Relaxed structures: Ti2C

In Ti2C, one C atom in 12 was replaced by N, F or P. All runs used one cell of 36 atoms, in which the atoms and the lattice relaxed.

N substituting for C in Ti2C (R-3m), 1 in 12, relaxed in r2SCAN:
{"group": "C2/m", "cell": {"a": 13.074, "b": 9.224, "c": 9.799, "beta": 126.88}, "sites": [["C", "2a", 0, 0, 0], ["C", "4g", 0, 0.3331, 0], ["C", "4h", 0, 0.1674, 0.5], ["C", "4i", 0.2499, 0, 0.7504], ["C", "8j", 0.2495, 0.3336, 0.7491], ["N", "2d", 0, 0.5, 0.5], ["Ti", "4i", 0.0632, 0, 0.6812], ["Ti", "4i", 0.0635, 0.5, 0.1809], ["Ti", "4i", 0.1848, 0.5, 0.5677], ["Ti", "4i", 0.1868, 0, 0.0691], ["Ti", "8j", 0.0628, 0.3349, 0.6795], ["Ti", "8j", 0.0634, 0.1666, 0.1816], ["Ti", "8j", 0.1867, 0.1662, 0.5686], ["Ti", "8j", 0.1869, 0.3327, 0.0687]]}

N substituting for C in Ti2C (R-3m), 1 in 12, relaxed in PBEsol (doubtful: it relaxed to a cell whose proportions differ from the given one's by over 8%):
{"group": "C2/m", "cell": {"a": 12.962, "b": 9.145, "c": 9.698, "beta": 126.83}, "sites": [["C", "2c", 0, 0, 0.5], ["C", "4g", 0, 0.1672, 0], ["C", "4h", 0, 0.3331, 0.5], ["C", "4i", 0.2499, 0, 0.2504], ["C", "8j", 0.2495, 0.3336, 0.2493], ["N", "2b", 0, 0.5, 0], ["Ti", "4i", 0.0632, 0, 0.1822], ["Ti", "4i", 0.0635, 0.5, 0.6819], ["Ti", "4i", 0.1847, 0.5, 0.0668], ["Ti", "4i", 0.1868, 0, 0.5679], ["Ti", "8j", 0.0627, 0.335, 0.1803], ["Ti", "8j", 0.0635, 0.1666, 0.6826], ["Ti", "8j", 0.1868, 0.1662, 0.0677], ["Ti", "8j", 0.1868, 0.3327, 0.5676]]}

F substituting for C in Ti2C (R-3m), 1 in 12, relaxed in r2SCAN:
{"group": "C2/m", "cell": {"a": 13.051, "b": 9.24, "c": 9.817, "beta": 126.79}, "sites": [["C", "2a", 0, 0, 0], ["C", "4g", 0, 0.3337, 0], ["C", "4h", 0, 0.1685, 0.5], ["C", "4i", 0.2499, 0.5, 0.2487], ["C", "8j", 0.2487, 0.3341, 0.7488], ["F", "2d", 0, 0.5, 0.5], ["Ti", "4i", 0.0617, 0, 0.6797], ["Ti", "4i", 0.0636, 0.5, 0.1817], ["Ti", "4i", 0.187, 0, 0.0677], ["Ti", "4i", 0.1967, 0.5, 0.5728], ["Ti", "8j", 0.0637, 0.1661, 0.1811], ["Ti", "8j", 0.0661, 0.3244, 0.6913], ["Ti", "8j", 0.187, 0.1657, 0.5688], ["Ti", "8j", 0.188, 0.3319, 0.0704]]}

F substituting for C in Ti2C (R-3m), 1 in 12, relaxed in PBEsol (doubtful: it relaxed to a cell whose proportions differ from the given one's by over 8%):
{"group": "C2/m", "cell": {"a": 12.961, "b": 9.155, "c": 9.715, "beta": 126.79}, "sites": [["C", "2c", 0, 0, 0.5], ["C", "4g", 0, 0.1681, 0], ["C", "4h", 0, 0.3336, 0.5], ["C", "4i", 0.25, 0, 0.2508], ["C", "8j", 0.249, 0.3339, 0.2493], ["F", "2b", 0, 0.5, 0], ["Ti", "4i", 0.0623, 0, 0.1811], ["Ti", "4i", 0.0637, 0.5, 0.6825], ["Ti", "4i", 0.1866, 0, 0.5664], ["Ti", "4i", 0.1959, 0.5, 0.0718], ["Ti", "8j", 0.0638, 0.1663, 0.6823], ["Ti", "8j", 0.0663, 0.3248, 0.1915], ["Ti", "8j", 0.1869, 0.1659, 0.0677], ["Ti", "8j", 0.1875, 0.3323, 0.569]]}

P substituting for C in Ti2C (R-3m), 1 in 12, relaxed in r2SCAN:
{"group": "C2/m", "cell": {"a": 13.156, "b": 9.34, "c": 9.823, "beta": 126.45}, "sites": [["C", "2c", 0, 0, 0.5], ["C", "4g", 0, 0.164, 0], ["C", "4h", 0, 0.3356, 0.5], ["C", "4i", 0.2485, 0.5, 0.7503], ["C", "8j", 0.247, 0.1683, 0.746], ["P", "2b", 0, 0.5, 0], ["Ti", "4i", 0.0627, 0.5, 0.683], ["Ti", "4i", 0.064, 0, 0.1805], ["Ti", "4i", 0.1841, 0, 0.5645], ["Ti", "4i", 0.206, 0.5, 0.0828], ["Ti", "8j", 0.0623, 0.1668, 0.6787], ["Ti", "8j", 0.0712, 0.3158, 0.1959], ["Ti", "8j", 0.1858, 0.3349, 0.5704], ["Ti", "8j", 0.1873, 0.1658, 0.069]]}

P substituting for C in Ti2C (R-3m), 1 in 12, relaxed in PBEsol (doubtful: it relaxed to a cell whose proportions differ from the given one's by over 8%):
{"group": "C2/m", "cell": {"a": 13.06, "b": 9.252, "c": 9.718, "beta": 126.45}, "sites": [["C", "2a", 0, 0, 0], ["C", "4g", 0, 0.3355, 0], ["C", "4h", 0, 0.1642, 0.5], ["C", "4i", 0.2487, 0.5, 0.2508], ["C", "8j", 0.2471, 0.1682, 0.2461], ["P", "2d", 0, 0.5, 0.5], ["Ti", "4i", 0.0628, 0.5, 0.1842], ["Ti", "4i", 0.0643, 0, 0.6819], ["Ti", "4i", 0.1841, 0, 0.0638], ["Ti", "4i", 0.2056, 0.5, 0.581], ["Ti", "8j", 0.0624, 0.1669, 0.1797], ["Ti", "8j", 0.0713, 0.3163, 0.6972], ["Ti", "8j", 0.1855, 0.3351, 0.0692], ["Ti", "8j", 0.1868, 0.1662, 0.5678]]}
